Crystal record: MnFe3Ag2Al6 (I4mm)

This crystal was derived from Fe2AgAl3 (P4/mmm) by replacing 25% of the Fe by Mn in an ordered pattern.

How was it computed?
The DFT code relaxed the cell in PBEsol, with the DFT code's soft PAW datasets, plane waves to 420 eV, Gaussian smearing of 0.1 eV. A copy was also relaxed with the machine-learned potential PET-OMat-S.

Computing times, on virtual CPUs of a shared AMD EPYC server
Method | k-points | One run
PBEsol | 8×8×8 | 2.8 min on 1 CPU
r2SCAN | 8×8×8 | 2.1 min on 1 CPU
PET-OMat-S | n/a | under 1 s on 1 CPU
PBEsol+DMFT (w2dynamics) | 10×10×10 | not given
One run is the wall time to compute the 12-atom cell from scratch, at fixed geometry with those k-points, plus any analysis of its bands, orbitals and charges, which differs between methods. DMFT's k-points and times are for primitive cells, which can have fewer atoms, and one run covers its bands and all the iterations of its loop.

The formation energy's elemental references include antiferromagnetic fcc Mn. The density of states is a broadened average over interpolated bands, and can be 20% or more from the value at the Fermi level itself. Bulk MnFe3Ag2Al6 was computed with parallel spins. At its relaxed geometry under PBEsol, one antiparallel start ends within 15 meV per magnetic atom, so the true order is left open.

Where are the atoms?
The crystal is tetragonal, I4mm (No. 107), with a = 4.027 Å, c = 19.412 Å. Its sites are Al 4b (0, 1/2, 0.2550), 4b (0, 1/2, 0.0994), 4b (0, 1/2, 0.3960); Mn 2a (0, 0, 0.1764); Fe 2a (0, 0, 0.6752), 2a (0, 0, 0.3266), 2a (0, 0, 0.8277); Ag 2a (0, 0, 0.9976), 2a (0, 0, 0.4958).

What is known of its stability?
At 0 K, PBEsol finds no imaginary vibration at the zone centre.

What does the calculation predict?
Property | PBEsol | PET-OMat-S
Formation energy (eV/atom) | −0.268 | −0.247
Spin moment per atom (μB) | 0.25 | n/a
Volume per atom (Å³) | 13.12 | 13.63
Bulk modulus (GPa) | 145 | 118
Density of states within 0.4 eV of E_F (states/eV per atom) | 0.71 | n/a
Shear modulus (GPa) | 75 | 56
Debye temperature from elasticity (K) | 485 | 422

It has no band gap in PBEsol, and the states at the Fermi level are mainly Fe d. Dynamical mean-field theory (PBEsol+DMFT in w2dynamics; U = 6.6 eV and J = 0.82 eV on Fe d; U = 6 eV and J = 0.76 eV on Mn d) describes the paramagnet at 600 K. Such results depend on U and J. The paramagnet is a bad metal, in which d electrons of Mn scatter too strongly to form quasiparticles, so it has no mass enhancement. It has unscreened d moments of up to 2.2 μB.